Magnetic moments of CrNiO3 (R-3)

The starting structure is that of CoNiO3 (R-3), with Ni replaced by Cr, and Co replaced by Ni.

VASP relaxed the atoms and the lattice in PBE+U, with PBE PAW potentials (O, Cr_pv, Ni_pv), a 520 eV cutoff, Gaussian smearing of 0.05 eV, U = 3.7 eV on Cr d, U = 6.2 eV on Ni d and 6×6×6 k-points along the computed cell's own vectors. r2SCAN was run once at that geometry, with no U, from the same starting spins. Its potential for Cr has the 3p shell in the core. The spins are collinear and spin–orbit coupling is left out, so no moment has an orbital part. An atom's moment is the part within a sphere round it, so the atoms' moments needn't add up to the cell's. In a test, such moments on V to Ni lay typically 0.2 to 0.4 μB from measured ordered moments. In a test, a search of spin orders like the one below ended with antiparallel spins for three in four known antiferromagnets, and with parallel ones for seven in eight ferromagnets.

Computing times, on virtual CPUs of a shared server
Method | k-points | Work | Runs | Total CPU time
PBE+U (VASP) | 6×6×6 | 1 cell of 10 atoms, relaxed | 12 | 4.3 h
r2SCAN (VASP) | 6×6×6 | 1 cell of 10 atoms, fixed geometry | 1 | 12 min
A total includes any relaxation, mostly from another method's geometry, and further runs for band edges, spin states, other properties or references, whose cells and meshes can differ.

In a metal, r2SCAN tends to overstate moments. The PBE+U formation energy is against the pure elements, each relaxed by the same method but with no U on Cr or Ni. It includes the fitted corrections of Wang et al. (2021) that the Materials Project uses: −0.687 eV for each O, −1.999 eV for each Cr and −2.541 eV for each Ni. In a test on known compounds, such values lay typically 0.05 eV per atom from measured enthalpies, and over 0.18 in one case of ten. It doesn't show whether the crystal is stable against other compounds.

Property | Method and value
Net spin moment of the 10-atom cell | PBE+U gives 8.00 μB, r2SCAN gives 8.00 μB
Formation energy | PBE+U gives −1.678 eV/atom
Volume | PBE+U gives 9.98 Å³ per atom

In PBE+U the state given has parallel spins, and no gap or one of under 0.1 eV. Its spins started with sizes of 4 μB on Cr and 3 μB on Ni. The crystal was first relaxed from a start with parallel spins, and two other patterns of signs were then tried at that geometry. The first state is the one given. The nearest other had antiparallel spins that cancel, and lay 11 meV per atom of Cr or Ni above it. An order that wasn't tried may lie lower. The relaxation kept the symmetry of the atoms and their starting spins. Any distortions of under 0.02 Å were then averaged out.

The crystal is trigonal (R-3). Its 10-atom cell in JSON:
{"lattice_angstrom": [[2.5138, 1.4513, 4.5614], [-2.5138, 1.4513, 4.5614], [0.0, -2.9027, 4.5614]], "species": ["O", "O", "O", "O", "O", "O", "Cr", "Cr", "Ni", "Ni"], "fractional": [[0.4488, 0.0571, 0.736], [0.264, 0.5512, 0.9429], [0.9429, 0.264, 0.5512], [0.0571, 0.736, 0.4488], [0.736, 0.4488, 0.0571], [0.5512, 0.9429, 0.264], [0.3482, 0.3482, 0.3482], [0.6518, 0.6518, 0.6518], [0.8513, 0.8513, 0.8513], [0.1487, 0.1487, 0.1487]]}

Spin moments in μB, in the same order of atoms:
PBE+U: −0.13 −0.13 −0.13 −0.13 −0.13 −0.13 2.68 2.68 1.68 1.68
r2SCAN: −0.02 −0.02 −0.02 −0.02 −0.02 −0.02 2.53 2.53 1.45 1.45